Computed properties of TiTaNb2C2 (P3m1)

The starting structure is that of Nb2C (P-3m1), with 1/4 of the Nb replaced by Ta and 1/4 of the Nb replaced by Ti in one ordered arrangement.

Structure relaxed by PBEsol in the program VASP. Also run on that structure: rSCAN (VASP). Relaxed separately: the machine-learned potential PET-MAD-S 1.6.

Computing times, on virtual CPUs of a shared server
Method | k-points | One run
PBEsol (VASP) | 15×15×4 | 2.4 min on 1 CPU
rSCAN (VASP) | 15×15×4 | 3.3 min on 2 CPUs
PET-MAD-S 1.6 | n/a | under 1 s on 1 CPU
One run is the wall time to compute the 6-atom cell from scratch, at fixed geometry with those k-points, plus any analysis of its bands, orbitals and charges, which differs between methods.

The density of states is a broadened average over interpolated bands, and can be 20% or more from the value at the Fermi level itself. The formation energy's elemental references include diamond-cubic C.

Method | Formation energy (eV/atom) | Volume per atom (Å³) | Bulk modulus (GPa) | Density of states at E_F (states/eV per atom)
PBEsol | −0.602 | 13.48 | n/a | 0.67
PET-MAD-S 1.6 | −0.703 | 13.78 | 200 | n/a
rSCAN | n/a | n/a | n/a | 0.58

It has no band gap in PBEsol, and the states at the Fermi level are mainly Nb d and Ti d.

At 0 K, PET-MAD-S 1.6 finds no imaginary vibration in a supercell of 24 atoms.

data_TiTaNb2C2
_symmetry_space_group_name_H-M 'P3m1'
_symmetry_Int_Tables_number 156
_cell_length_a 3.084
_cell_length_b 3.084
_cell_length_c 9.82
_cell_angle_alpha 90
_cell_angle_beta 90
_cell_angle_gamma 120
loop_
_atom_site_label
_atom_site_fract_x
_atom_site_fract_y
_atom_site_fract_z
C1 0 0 0.0033
C2 0 0 0.4997
Ti1 0.3333 0.6667 0.1227
Nb1 0.6667 0.3333 0.3717
Nb2 0.6667 0.3333 0.8766
Ta1 0.3333 0.6667 0.626